Relaxed structures from a DFT study of Hf on B's site in BN (P63/mmc)

They can include metastable forms and reference structures, such as a clean host or a free molecule. Learned potentials proposed many of the starting structures, and made any amorphous part.

A periodic cell (B47HfN48, charge -1, net moment 2 μB), relaxed in DD-RSH-CAM:
96
Lattice="3.7508 -6.4965 6.5286 -7.5016 0 6.5286 -5.001 -8.662 0" pbc="T T T"
N -6.389 -8.014 1.631
N -5.006 -5.612 1.592
B -3.698 -9.416 1.733
N -3.615 -8.019 1.73
B -2.447 -7.248 1.732
N -2.499 -5.779 1.68
B -1.253 -5.057 1.668
B -3.752 -5.005 1.703
N -1.248 -3.612 1.685
B -2.502 -2.886 1.744
B 0.002 -2.886 1.668
N 0.004 -1.446 1.683
B -1.29 -0.744 1.716
N -3.745 -3.574 1.765
N -2.526 -1.466 1.763
B -3.765 -12.263 4.825
N -2.518 -11.538 4.816
N 1.231 -5.043 4.816
N -5.012 -11.542 4.871
B -7.507 -10.101 4.902
B -5.006 -10.099 4.886
B -2.507 -10.103 4.864
N -8.754 -9.382 4.888
N -6.255 -9.381 4.901
N -3.756 -9.379 4.891
N -1.25 -9.384 4.883
B -8.748 -7.933 4.853
B -6.247 -7.937 4.888
B -3.753 -7.937 4.892
B -1.248 -7.941 4.895
N -7.494 -7.216 4.877
N -4.999 -7.217 4.912
N -2.499 -7.218 4.906
N 0.001 -7.218 4.885
B -7.495 -5.775 4.87
B -4.999 -5.779 4.898
B -2.502 -5.776 4.906
B -0.005 -5.77 4.868
N -6.246 -5.056 4.893
N -3.75 -5.054 4.911
N -1.257 -5.05 4.897
B -6.248 -3.616 4.878
B -3.752 -3.612 4.907
B -1.257 -3.607 4.895
N -4.999 -2.894 4.893
N -2.505 -2.885 4.913
B -5.005 -1.45 4.862
Hf -1.216 -13.75 6.965
N -5.01 -5.77 8.15
B -3.802 -13.735 8.213
N -6.253 -12.273 8.167
N -3.756 -12.268 8.169
B -7.496 -11.556 8.166
B -5 -11.55 8.169
B -2.509 -11.492 8.202
N -9.963 -10.15 8.245
N -7.486 -10.115 8.172
N -5.001 -10.103 8.171
B -8.729 -9.397 8.222
B -6.244 -9.386 8.167
B -3.764 -9.359 8.203
N -8.695 -7.952 8.247
N -6.234 -7.943 8.164
N -3.76 -7.923 8.177
N -1.264 -7.931 8.23
B -7.473 -7.221 8.194
B -5 -7.208 8.161
B -2.509 -7.213 8.195
N -7.499 -5.777 8.178
N -2.518 -5.776 8.168
N -0.053 -5.778 8.25
B -6.257 -5.051 8.167
B -3.758 -5.059 8.159
B -1.278 -5.054 8.2
N -6.248 -3.613 8.175
N -3.74 -3.624 8.157
B -4.984 -2.911 8.192
N -2.525 -10.057 8.257
B -1.257 -9.367 8.262
B -0.017 -7.22 8.258
N -8.758 -13.709 11.187
N -6.23 -13.702 11.332
B -8.753 -12.264 11.332
B -6.237 -12.267 11.335
N -7.486 -11.541 11.335
B -3.748 -7.956 11.338
N -4.999 -7.238 11.336
N -2.5 -7.244 11.332
B -7.495 -14.441 11.397
N -4.99 -11.547 11.375
B -7.497 -10.108 11.384
B -4.998 -10.108 11.384
N -6.248 -9.386 11.395
N -3.748 -9.396 11.381
B -6.247 -7.944 11.385
B -5.007 -5.777 11.351

A periodic cell (B47HfN48, charge -2, net moment 1 μB), relaxed in DD-RSH-CAM:
96
Lattice="3.7508 -6.4965 6.5286 -7.5016 0 6.5286 -5.001 -8.662 0" pbc="T T T"
B -1.298 -0.742 1.615
B -1.261 -5.057 1.689
N -1.253 -3.61 1.672
B -2.513 -2.893 1.72
B -0.002 -2.876 1.654
N -2.533 -1.47 1.71
N 0.001 -1.434 1.662
B -3.698 -9.397 1.783
N -2.504 -5.78 1.793
N -3.752 -3.586 1.775
N -3.608 -8.01 1.947
B -2.443 -7.253 1.86
B -3.779 -5.024 1.88
N -5.015 -5.665 2.014
B -3.758 -12.248 4.831
B -8.768 -7.923 4.834
B -7.506 -5.769 4.846
N 1.227 -5.045 4.818
N -5.026 -11.539 4.855
N -2.538 -11.529 4.854
B -7.521 -10.097 4.892
B -5.019 -10.097 4.873
B -2.523 -10.114 4.863
N -8.767 -9.379 4.878
N -6.271 -9.377 4.886
N -3.773 -9.375 4.879
N -1.261 -9.383 4.88
B -6.261 -7.932 4.879
B -3.767 -7.937 4.881
B -1.259 -7.949 4.895
N -7.507 -7.212 4.852
N -5.013 -7.215 4.918
N -2.51 -7.218 4.918
N -0.01 -7.216 4.87
B -5.01 -5.777 4.885
B -2.51 -5.778 4.92
B -0.008 -5.77 4.869
N -6.257 -5.051 4.901
N -3.757 -5.053 4.93
N -1.264 -5.049 4.907
B -6.259 -3.613 4.876
B -3.761 -3.613 4.913
B -1.265 -3.604 4.892
N -5.007 -2.895 4.89
N -2.516 -2.883 4.91
B -5.017 -1.449 4.855
B -1.247 -12.253 5.194
Hf -1.107 -13.636 7.064
N -2.675 -14.52 7.951
B -3.818 -13.738 8.135
N -5 -10.109 8.148
B -6.243 -9.389 8.145
N -6.233 -7.944 8.137
N -3.76 -7.931 8.147
B -5 -7.211 8.138
N -5.014 -5.771 8.146
N -6.256 -12.277 8.151
N -3.756 -12.276 8.184
B -7.498 -11.557 8.167
B -4.997 -11.557 8.161
N -9.966 -10.143 8.235
N -7.486 -10.115 8.152
N -2.522 -10.074 8.238
B -8.729 -9.396 8.219
B -3.759 -9.372 8.167
B -1.261 -9.379 8.248
N -1.27 -7.94 8.202
B -7.474 -7.221 8.183
B -2.512 -7.217 8.178
B -0.025 -7.226 8.217
N -7.503 -5.775 8.172
N -2.527 -5.779 8.168
N -0.064 -5.784 8.219
B -3.763 -5.056 8.164
B -1.287 -5.056 8.194
B -6.261 -5.047 8.159
N -6.253 -3.608 8.17
N -3.744 -3.623 8.152
B -4.987 -2.905 8.194
B -2.489 -11.52 8.313
N -8.69 -7.952 8.257
N -8.785 -13.728 11.298
N -6.244 -13.696 11.321
B -6.259 -12.25 11.288
N -7.485 -11.528 11.29
N -4.994 -11.54 11.323
B -7.503 -10.119 11.334
B -5.008 -10.103 11.339
N -6.254 -9.378 11.335
B -3.754 -7.949 11.326
N -5.012 -7.23 11.312
N -2.507 -7.247 11.332
B -5.013 -5.775 11.293
N -3.755 -9.39 11.364
B -6.258 -7.943 11.353
B -7.511 -14.441 11.478

A periodic cell (B47HfN48, charge -3), relaxed in DD-RSH-CAM:
96
Lattice="3.7508 -6.4965 6.5286 -7.5016 0 6.5286 -5.001 -8.662 0" pbc="T T T"
B -1.297 -0.747 1.616
B -1.267 -5.062 1.695
N -1.253 -3.613 1.665
B -2.514 -2.896 1.701
B -0.001 -2.874 1.651
N -2.534 -1.475 1.689
N 0.001 -1.437 1.675
B -3.7 -9.374 1.797
N -2.507 -5.782 1.834
N -3.752 -3.586 1.754
B -2.463 -7.264 1.917
B -3.782 -5.021 1.926
N -3.621 -8.01 2.115
N -5.009 -5.65 2.125
B -3.76 -12.249 4.834
B -8.775 -7.915 4.799
N -7.502 -7.211 4.812
B -7.507 -5.769 4.816
N 1.221 -5.044 4.826
B -5.028 -1.446 4.836
N -5.03 -11.539 4.856
N -2.544 -11.526 4.852
B -7.527 -10.094 4.878
B -5.021 -10.096 4.868
B -2.527 -10.114 4.865
N -8.766 -9.38 4.864
N -6.272 -9.377 4.871
N -3.777 -9.376 4.884
N -1.263 -9.383 4.881
B -6.261 -7.93 4.852
B -3.769 -7.937 4.854
B -1.259 -7.949 4.898
N -5.014 -7.216 4.904
N -2.509 -7.217 4.922
N -0.011 -7.217 4.874
B -5.011 -5.779 4.852
B -2.512 -5.778 4.919
B -0.008 -5.768 4.874
N -6.258 -5.053 4.884
N -3.757 -5.054 4.923
N -1.267 -5.049 4.908
B -6.259 -3.615 4.851
B -3.764 -3.614 4.897
B -1.267 -3.603 4.89
N -5.007 -2.9 4.86
N -2.517 -2.884 4.901
B -1.255 -12.254 5.209
Hf -1.087 -13.622 7.117
N -2.669 -14.529 7.971
B -3.808 -13.744 8.138
N -6.253 -12.276 8.137
N -7.486 -10.114 8.135
N -4.998 -10.109 8.134
B -6.243 -9.39 8.132
B -3.755 -9.373 8.149
N -6.237 -7.944 8.124
N -3.761 -7.931 8.135
B -5.001 -7.212 8.131
N -5.014 -5.771 8.141
N -3.745 -3.621 8.138
N -3.749 -12.278 8.191
B -7.496 -11.556 8.153
B -4.99 -11.56 8.154
N -9.969 -10.136 8.203
N -2.519 -10.075 8.212
B -8.734 -9.394 8.2
B -1.259 -9.379 8.226
N -1.269 -7.939 8.179
B -7.483 -7.224 8.175
B -2.512 -7.216 8.174
B -0.023 -7.226 8.196
N -7.505 -5.777 8.171
N -2.526 -5.778 8.159
N -0.062 -5.785 8.199
B -3.762 -5.056 8.162
B -1.285 -5.057 8.192
B -6.262 -5.047 8.153
N -6.252 -3.608 8.159
B -4.988 -2.898 8.173
B -2.472 -11.524 8.329
N -8.699 -7.953 8.254
N -6.234 -13.695 11.293
B -6.259 -12.266 11.267
N -7.486 -11.529 11.297
N -4.994 -11.539 11.294
B -7.502 -10.124 11.334
B -5.005 -10.105 11.318
N -6.253 -9.378 11.324
N -3.755 -9.393 11.337
B -3.74 -7.943 11.322
N -2.506 -7.253 11.336
N -5.011 -7.229 11.328
B -5.002 -5.765 11.323
N -8.787 -13.725 11.355
B -6.251 -7.94 11.356
B -7.493 -14.443 11.728

A periodic cell (B47HfN48, charge -3, net moment 2 μB), relaxed in DD-RSH-CAM:
96
Lattice="3.7508 -6.4965 6.5286 -7.5016 0 6.5286 -5.001 -8.662 0" pbc="T T T"
Hf -4.673 -7.018 0.718
B -1.279 -0.724 1.598
B -1.286 -5.069 1.684
N -3.756 -3.57 1.745
N -1.269 -3.622 1.66
B -2.519 -2.884 1.688
B -0.014 -2.883 1.666
N -2.525 -1.456 1.662
N -0.009 -1.455 1.713
B -3.714 -9.394 1.828
N -2.537 -5.794 1.833
B -2.464 -7.28 1.923
B -3.802 -5.007 1.944
N -3.595 -8.055 2.21
N -5.038 -5.618 2.243
B -8.771 -7.925 4.819
B -3.772 -7.939 4.85
N -7.51 -7.214 4.827
B -7.511 -5.77 4.827
B -5.014 -5.78 4.827
B -5.02 -1.453 4.848
B -3.754 -12.249 4.865
N -5.027 -11.544 4.869
N -2.54 -11.527 4.879
B -7.522 -10.1 4.876
B -5.019 -10.101 4.878
B -2.53 -10.114 4.88
N -8.768 -9.383 4.861
N -6.273 -9.38 4.875
N -3.779 -9.378 4.904
N -1.264 -9.383 4.878
B -6.263 -7.934 4.854
B -1.264 -7.95 4.897
N -5.019 -7.218 4.897
N -2.511 -7.218 4.927
N -0.011 -7.218 4.877
B -2.512 -5.78 4.918
B -0.006 -5.771 4.887
N -6.265 -5.054 4.899
N -3.758 -5.056 4.923
N -1.263 -5.051 4.909
N 1.23 -5.047 4.864
B -6.263 -3.619 4.868
B -3.764 -3.618 4.897
B -1.265 -3.606 4.893
N -5.011 -2.9 4.871
N -2.518 -2.886 4.898
B -1.248 -12.225 5.27
N -2.614 -14.499 7.922
B -3.776 -13.734 8.102
N -6.257 -12.279 8.116
B -7.5 -11.561 8.127
B -4.992 -11.562 8.146
N -7.492 -10.12 8.108
N -5.003 -10.107 8.122
B -6.247 -9.394 8.111
B -3.757 -9.374 8.121
N -6.237 -7.947 8.105
N -3.759 -7.929 8.116
B -5.003 -7.214 8.113
B -2.509 -7.215 8.139
N -5.018 -5.774 8.131
N -2.52 -5.778 8.139
B -6.272 -5.052 8.146
B -3.763 -5.06 8.135
N -3.747 -3.628 8.114
N -3.761 -12.273 8.199
N -9.975 -10.149 8.171
N -2.521 -10.069 8.171
B -8.74 -9.402 8.167
B -1.263 -9.374 8.199
N -8.698 -7.963 8.213
N -1.266 -7.933 8.151
B -7.488 -7.232 8.15
B -0.015 -7.218 8.163
N -7.519 -5.784 8.159
N -0.042 -5.78 8.163
B -1.272 -5.057 8.154
N -6.26 -3.618 8.16
B -4.994 -2.906 8.152
B -2.479 -11.528 8.32
N -6.246 -13.699 11.319
B -6.27 -12.254 11.271
N -7.492 -11.526 11.273
N -5.002 -11.543 11.305
B -7.505 -10.118 11.32
B -5.01 -10.106 11.329
N -6.254 -9.375 11.319
B -3.753 -7.949 11.35
N -2.509 -7.251 11.348
N -5.01 -7.226 11.348
N -3.759 -9.393 11.362
B -6.256 -7.939 11.362
B -5.008 -5.771 11.392
N -8.779 -13.726 11.454
B -7.503 -14.452 11.564

A periodic cell (B47HfN48, charge -2, net moment 3 μB), relaxed in DD-RSH-CAM:
96
Lattice="3.7508 -6.4965 6.5286 -7.5016 0 6.5286 -5.001 -8.662 0" pbc="T T T"
Hf -4.65 -7.013 0.671
B -0.014 -2.888 1.646
B -1.275 -0.722 1.56
B -1.285 -5.072 1.674
N -1.268 -3.626 1.651
B -2.513 -2.879 1.685
N -2.521 -1.452 1.652
N -0.009 -1.458 1.672
B -3.719 -9.411 1.804
N -2.541 -5.803 1.809
N -3.755 -3.564 1.75
B -2.463 -7.286 1.909
B -3.792 -4.998 1.926
N -3.616 -8.057 2.132
N -5.037 -5.614 2.152
N -2.54 -11.532 4.846
B -8.762 -7.928 4.81
N -7.506 -7.214 4.839
B -7.507 -5.771 4.846
N 1.226 -5.049 4.844
B -3.769 -12.259 4.852
N -5.026 -11.545 4.878
B -7.521 -10.1 4.883
B -5.02 -10.101 4.891
B -2.527 -10.105 4.879
N -8.766 -9.381 4.861
N -6.27 -9.38 4.886
N -3.774 -9.381 4.917
N -1.264 -9.384 4.883
B -6.26 -7.934 4.875
B -3.77 -7.939 4.888
B -1.265 -7.944 4.906
N -5.015 -7.217 4.926
N -2.512 -7.219 4.936
N -0.014 -7.218 4.886
B -5.014 -5.778 4.887
B -2.515 -5.778 4.929
B -0.014 -5.772 4.883
N -6.263 -5.052 4.917
N -3.761 -5.055 4.941
N -1.267 -5.052 4.91
B -6.262 -3.614 4.888
B -3.764 -3.614 4.912
B -1.268 -3.607 4.898
N -5.011 -2.896 4.887
N -2.517 -2.885 4.906
B -5.018 -1.45 4.854
N -2.601 -14.493 7.868
B -3.768 -13.735 8.083
N -6.254 -12.278 8.125
B -7.499 -11.565 8.129
N -7.489 -10.124 8.128
N -5.003 -10.107 8.143
B -6.246 -9.394 8.13
N -6.242 -7.947 8.124
N -3.763 -7.928 8.134
B -5.006 -7.215 8.126
N -5.017 -5.776 8.135
N -2.518 -5.775 8.144
B -6.271 -5.057 8.145
B -3.762 -5.06 8.137
N -3.749 -3.627 8.122
B -4.997 -2.91 8.149
N -3.76 -12.273 8.196
B -4.994 -11.56 8.154
N -9.975 -10.152 8.183
N -2.525 -10.064 8.216
B -8.737 -9.41 8.186
B -3.761 -9.368 8.152
B -1.264 -9.364 8.225
N -8.701 -7.969 8.241
N -1.267 -7.927 8.168
B -7.49 -7.233 8.168
B -2.513 -7.212 8.155
B -0.013 -7.216 8.165
N -7.52 -5.785 8.163
N -0.034 -5.778 8.161
B -1.267 -5.057 8.159
N -6.261 -3.622 8.154
B -2.504 -11.514 8.354
N -6.24 -13.699 11.289
B -6.252 -12.263 11.274
N -7.492 -11.534 11.294
N -5 -11.541 11.326
B -7.508 -10.109 11.348
N -8.782 -13.723 11.403
B -5.009 -10.104 11.354
N -6.259 -9.379 11.354
N -3.76 -9.389 11.379
B -6.261 -7.939 11.379
B -3.754 -7.945 11.359
N -5.014 -7.225 11.355
N -2.509 -7.246 11.353
B -5.022 -5.777 11.369
B -7.492 -14.448 11.54
B -8.766 -12.247 11.544

A periodic cell (B47HfN48, charge +1), relaxed in HSE06:
96
Lattice="3.7508 -6.4965 6.5286 -7.5016 0 6.5286 -5.001 -8.662 0" pbc="T T T"
N -5.009 -5.625 1.641
B -3.703 -9.435 1.729
N -6.386 -8.009 1.67
N -3.615 -8.019 1.681
B -2.433 -7.233 1.728
N -2.5 -5.778 1.687
B -1.246 -5.051 1.667
B -3.736 -5.001 1.725
N -1.251 -3.609 1.681
B -2.503 -2.888 1.739
B 0 -2.892 1.665
N 0.002 -1.443 1.689
B -1.29 -0.761 1.739
N -3.749 -3.578 1.756
N -2.527 -1.464 1.763
B -3.761 -12.265 4.82
N -2.501 -11.548 4.804
N 1.249 -5.052 4.803
N -5 -11.549 4.889
B -7.497 -10.108 4.927
B -5.001 -10.103 4.911
B -2.503 -10.093 4.87
N -8.75 -9.384 4.906
N -6.249 -9.384 4.925
N -3.75 -9.383 4.908
N -1.25 -9.383 4.893
B -8.74 -7.945 4.877
B -6.246 -7.94 4.922
B -3.754 -7.937 4.922
B -1.255 -7.938 4.908
N -7.501 -7.219 4.906
N -5 -7.217 4.936
N -2.5 -7.218 4.922
N 0 -7.218 4.892
B -7.498 -5.776 4.9
B -5.001 -5.777 4.926
B -2.503 -5.775 4.925
B -0.012 -5.778 4.873
N -6.252 -5.052 4.915
N -3.75 -5.053 4.931
N -1.25 -5.053 4.912
B -6.249 -3.611 4.905
B -3.749 -3.612 4.932
B -1.252 -3.61 4.912
N -5 -2.887 4.918
N -2.499 -2.888 4.935
B -4.99 -1.451 4.882
Hf -1.24 -13.738 7.106
B -3.76 -5.059 8.144
B -3.819 -13.722 8.248
N -6.257 -12.272 8.166
N -3.761 -12.268 8.199
B -7.5 -11.552 8.158
B -5.012 -11.543 8.176
B -2.53 -11.489 8.239
N -7.49 -10.113 8.173
N -5.004 -10.102 8.17
B -8.73 -9.397 8.225
B -6.247 -9.383 8.163
B -3.768 -9.361 8.197
N -6.237 -7.941 8.163
N -3.761 -7.928 8.168
N -1.266 -7.931 8.223
B -7.474 -7.22 8.192
B -5.002 -7.209 8.15
B -2.513 -7.215 8.178
N -7.502 -5.777 8.173
N -5.012 -5.768 8.152
N -2.518 -5.774 8.172
B -1.279 -5.05 8.193
B -6.261 -5.048 8.154
N -6.25 -3.608 8.168
N -3.744 -3.624 8.163
B -4.986 -2.912 8.188
N -9.969 -10.147 8.25
N -2.525 -10.064 8.257
B -1.261 -9.366 8.257
N -8.702 -7.951 8.252
B -0.02 -7.221 8.26
N -0.051 -5.777 8.257
B -7.471 -14.454 11.24
B -8.753 -12.236 11.238
B -5.033 -5.791 11.236
N -8.752 -13.715 11.285
N -6.25 -13.715 11.338
B -6.242 -12.265 11.345
N -7.502 -11.548 11.329
B -3.751 -7.951 11.349
N -5.002 -7.218 11.333
N -2.5 -7.219 11.341
N -5.002 -11.548 11.405
B -7.503 -10.095 11.392
B -5.002 -10.105 11.41
N -6.253 -9.382 11.414
N -3.752 -9.383 11.41
B -6.262 -7.944 11.394

A periodic cell (B47HfN48, charge +1), relaxed in DD-RSH-CAM:
96
Lattice="3.7508 -6.4965 6.5286 -7.5016 0 6.5286 -5.001 -8.662 0" pbc="T T T"
N -5.011 -5.612 1.649
B -3.699 -9.443 1.732
N -6.4 -8.014 1.665
N -3.597 -8.029 1.691
B -2.423 -7.235 1.734
N -2.5 -5.778 1.688
B -1.245 -5.053 1.669
B -3.736 -4.997 1.728
N -1.25 -3.611 1.68
B -2.502 -2.888 1.733
B 0 -2.893 1.666
N 0 -1.443 1.687
B -1.294 -0.764 1.734
N -3.747 -3.577 1.752
N -2.53 -1.465 1.753
B -3.761 -12.266 4.823
N -2.501 -11.548 4.809
N 1.249 -5.053 4.809
N -4.999 -11.55 4.884
B -7.496 -10.109 4.915
B -5.001 -10.103 4.9
B -2.504 -10.093 4.866
N -8.75 -9.385 4.898
N -6.249 -9.384 4.914
N -3.75 -9.383 4.898
N -1.251 -9.383 4.884
B -8.738 -7.946 4.871
B -6.246 -7.94 4.913
B -3.754 -7.936 4.913
B -1.256 -7.937 4.9
N -7.501 -7.218 4.897
N -5.001 -7.218 4.929
N -2.501 -7.218 4.914
N 0 -7.218 4.884
B -7.498 -5.775 4.893
B -5.001 -5.777 4.919
B -2.504 -5.775 4.919
B -0.013 -5.778 4.868
N -6.252 -5.052 4.909
N -3.751 -5.053 4.924
N -1.25 -5.053 4.906
B -6.249 -3.612 4.899
B -3.748 -3.612 4.923
B -1.252 -3.61 4.908
N -5 -2.888 4.912
N -2.499 -2.889 4.925
B -4.989 -1.453 4.879
Hf -1.238 -13.729 7.122
B -3.827 -13.722 8.245
N -6.257 -12.271 8.174
N -3.76 -12.266 8.2
B -7.499 -11.553 8.168
B -5.011 -11.543 8.18
B -2.532 -11.48 8.241
N -9.964 -10.15 8.25
N -7.488 -10.114 8.179
N -5.005 -10.102 8.175
B -8.726 -9.398 8.227
B -6.246 -9.383 8.17
B -3.771 -9.356 8.199
N -6.236 -7.941 8.17
N -3.762 -7.922 8.176
N -1.267 -7.932 8.223
B -7.47 -7.217 8.197
B -5.003 -7.211 8.156
B -2.513 -7.214 8.189
N -7.498 -5.774 8.178
N -5.009 -5.772 8.164
N -2.523 -5.776 8.182
B -6.255 -5.052 8.164
B -3.762 -5.058 8.155
B -1.285 -5.05 8.197
N -6.253 -3.614 8.176
N -3.744 -3.623 8.176
B -4.99 -2.914 8.193
N -2.528 -10.057 8.255
B -1.26 -9.366 8.254
N -8.694 -7.952 8.251
B -0.024 -7.221 8.254
N -0.057 -5.777 8.253
B -5.033 -5.792 11.249
B -7.47 -14.455 11.251
N -8.751 -13.714 11.313
N -6.25 -13.715 11.342
B -6.243 -12.265 11.346
B -8.753 -12.234 11.25
N -7.502 -11.547 11.334
N -5.002 -7.218 11.336
N -2.499 -7.219 11.346
N -5.002 -11.549 11.399
B -7.504 -10.094 11.387
B -5.002 -10.105 11.403
N -6.252 -9.383 11.405
N -3.752 -9.382 11.405
B -3.751 -7.951 11.351
B -6.262 -7.944 11.388

A periodic cell (B47HfN48, atomic moments summing to 0.7 μB), relaxed in r2SCAN+rVV10:
96
Lattice="3.7508 -6.4965 6.5286 -7.5016 0 6.5286 -5.001 -8.662 0" pbc="T T T"
N -3.747 -3.582 1.511
B -2.501 -2.884 1.514
N -2.519 -1.458 1.46
N 0.003 -1.446 1.549
B -1.28 -0.736 1.463
N -3.619 -8.034 1.594
B -2.447 -7.242 1.56
N -2.505 -5.781 1.617
B -1.252 -5.056 1.618
B -3.749 -5.011 1.602
N -1.252 -3.612 1.587
B 0 -2.891 1.597
N -5.02 -5.617 1.746
Hf -5.009 -7.285 2.763
B -6.26 -7.952 4.848
B -3.749 -12.275 4.908
N -4.999 -11.556 4.946
N -2.501 -11.548 4.897
B -7.502 -10.11 4.935
B -2.498 -10.109 4.927
N -8.752 -9.384 4.881
N -1.251 -9.382 4.895
B -8.756 -7.936 4.91
B -1.239 -7.942 4.926
N 0.002 -7.218 4.871
B 0.004 -5.775 4.894
N -1.247 -5.054 4.932
N 1.251 -5.053 4.878
B -6.253 -3.605 4.938
B -1.25 -3.611 4.937
N -5.001 -2.888 4.914
N -2.501 -2.893 4.935
B -5 -1.44 4.876
B -5.013 -10.118 4.994
N -6.253 -9.409 4.992
N -3.753 -9.382 4.995
N -7.518 -7.209 4.956
N -2.491 -7.215 5.03
B -7.515 -5.778 4.981
B -2.49 -5.768 5.016
N -6.252 -5.052 5.019
B -3.75 -3.602 4.962
B -3.725 -7.947 5.124
N -4.983 -7.209 5.106
B -4.996 -5.75 5.126
N -3.743 -5.048 5.053
N -2.601 -14.482 7.989
B -3.792 -13.725 8.031
B -11.202 -9.44 8.05
B -0.011 -7.216 8.036
N -0.041 -5.774 8.036
N -3.755 -12.265 8.133
B -2.525 -11.486 8.134
N -9.963 -10.156 8.055
N -2.524 -10.056 8.072
B -8.729 -9.401 8.093
B -3.767 -9.358 8.139
B -1.256 -9.365 8.068
N -8.704 -7.954 8.076
N -1.26 -7.93 8.091
B -7.478 -7.22 8.143
B -1.27 -5.052 8.131
B -4.986 -2.918 8.138
N -6.252 -12.272 8.165
B -7.496 -11.557 8.176
B -5.004 -11.547 8.158
N -7.487 -10.116 8.16
N -5.002 -10.103 8.172
B -6.246 -9.385 8.17
N -6.238 -7.942 8.182
N -3.758 -7.922 8.169
B -5.004 -7.21 8.197
B -2.505 -7.212 8.152
N -7.501 -5.775 8.173
N -5.008 -5.772 8.207
N -2.513 -5.776 8.18
B -6.256 -5.053 8.195
B -3.755 -5.059 8.205
N -6.252 -3.615 8.17
N -3.74 -3.626 8.187
B -7.506 -14.434 11.405
N -8.753 -13.713 11.39
N -6.257 -13.712 11.425
B -8.752 -12.273 11.409
B -6.255 -12.271 11.428
N -7.504 -11.547 11.407
B -7.5 -10.107 11.402
B -5.003 -10.104 11.418
N -6.251 -9.383 11.388
N -3.75 -9.383 11.413
B -6.248 -7.94 11.384
B -3.75 -7.939 11.389
N -5 -7.218 11.38
N -2.501 -7.218 11.39
B -4.998 -5.773 11.401
N -5.005 -11.545 11.456
